Crystal record: Nb4Ni3Rh (Pmmm)

Nb4Ni3Rh was built from Nb4Ir3Rh (Pmmm) by replacing Ir by Ni.

Method
We optimised the atoms and lattice with plane-wave r2SCAN in our DFT code, keeping the symmetry. For comparison we relaxed it with the hybrid HSE06 (our DFT code), PBEsol (our DFT code) and the machine-learned potential PET-OMat-S.

Computing times, on virtual CPUs of a shared AMD EPYC server
Method | k-points | One run
r2SCAN (our DFT code) | 9×9×5 | 58 s on 1 CPU
r2SCAN (VASP) | 9×9×5 | not given
PBEsol (our DFT code) | 9×9×5 | 41 s on 1 CPU
r2SCAN+rVV10 (our DFT code) | 9×9×5 | 37 s on 1 CPU
SCAN+rVV10 (VASP) | 9×9×5 | not given
HSE06 (our DFT code) | 7×7×4 | 52 s on 4 CPUs
PET-OMat-S | n/a | under 1 s on 1 CPU
One run is the wall time to compute the 8-atom cell from scratch, at fixed geometry with those k-points, plus any analysis of its bands, orbitals and charges, which differs between methods.

The properties listed below are for a state with no moment on Ni. HSE06 tends to make a metal's bands too wide and its moments too large, so a GGA is often nearer to measurement. The density of states is a broadened average over interpolated bands, and can be 20% or more from the value at the Fermi level itself.

Properties
Property | Method and value
Formation energy (eV/atom) | r2SCAN gives −0.215, HSE06 gives −0.197, PBEsol gives −0.237, PET-OMat-S gives −0.202
Volume per atom (Å³) | r2SCAN gives 14.44, HSE06 gives 14.28, PBEsol gives 14.18, PET-OMat-S gives 14.80
Bulk modulus (GPa) | PBEsol gives 218, PET-OMat-S gives 187
Density of states at E_F (states/eV per atom) | r2SCAN gives 0.86, HSE06 gives 0.66, PBEsol gives 0.87
Shear modulus (GPa) | PBEsol gives 64, PET-OMat-S gives 60
Debye temperature from elasticity (K) | PBEsol gives 360, PET-OMat-S gives 349
Highest phonon at Γ (cm⁻¹) | PBEsol gives 268, PET-OMat-S gives 260

It has no band gap in r2SCAN, and the states at the Fermi level are mainly Nb d and Ni d. It has none in HSE06 either.

Stability
At 0 K, PBEsol finds no imaginary vibration at the zone centre.

Structure
The crystal is orthorhombic (Pmmm). Its primitive cell in extended XYZ format, in Å:
8
Lattice="3.8384 0 0 0 3.8844 0 0 0 7.7471" pbc="T T T"
Nb 0 0 0
Nb 0 0 3.874
Nb 0 1.942 1.986
Nb 0 1.942 5.761
Rh 1.919 1.942 0
Ni 1.919 1.942 3.874
Ni 1.919 0 1.977
Ni 1.919 0 5.77